Crystal record: Li2CdTa2O7 (I4/mmm)

This crystal was derived from Li2CaTa2O7 (I4/mmm) by replacing Ca by Cd.

How was it computed?
VASP relaxed the cell in r2SCAN, with PBE PAW potentials (Li_sv, O, Cd, Ta_pv), a 520 eV cutoff, Gaussian smearing of 0.02 eV. A copy was also relaxed with PBEsol (VASP) and the machine-learned potential MACE-MPA-0.

Computing times, on virtual CPUs of a shared Intel Xeon server
Method | k-points | One run
r2SCAN (VASP) | 6×6×6 | 4.2 min on 1 CPU
PBEsol (VASP) | 6×6×6 | 1.8 min on 1 CPU
LAK (VASP) | 6×6×6 | 6.6 min on 1 CPU
MACE-MPA-0 | n/a | under 1 s on 1 CPU
One run is the wall time to compute the 12-atom cell from scratch, at fixed geometry with those k-points, plus any analysis of its bands, orbitals and charges, which differs between methods.

A machine-learned potential finds that this structure, once disturbed, distorts and gains at least 66 meV per atom.

Where are the atoms?
The crystal is tetragonal (I4/mmm). Its primitive cell in extended XYZ format, in Å:
12
Lattice="0 -3.9299 0 -3.9299 0 0 1.9649 -1.9649 -9.0509" pbc="T T T"
Li -1.965 -3.93 -4.525
Li 0 -1.965 -4.525
O -1.965 -3.93 -7.207
O -1.965 -1.965 -3.938
O -1.965 -3.93 -1.844
O 0 -1.965 -1.844
O 0 -3.93 -5.113
O 0 -1.965 -7.207
O -1.965 -1.965 0
Cd 0 0 0
Ta 0 -3.93 -7.001
Ta -1.965 -1.965 -2.05

What is known of its stability?
At 0 K, MACE-MPA-0 finds it unstable, with imaginary vibration at the zone centre (down to 61i cm⁻¹).

What does the calculation predict?
Property | Method and value
Band gap (eV) | r2SCAN gives 2.47, PBEsol gives 1.88
Formation energy (eV/atom) | r2SCAN gives −2.611, PBEsol gives −2.412, MACE-MPA-0 gives −2.509
Volume per atom (Å³) | r2SCAN gives 11.65, PBEsol gives 11.64, MACE-MPA-0 gives 12.19
Bulk modulus (GPa) | MACE-MPA-0 gives 118

In r2SCAN the gap is indirect; the valence edge is mainly O p.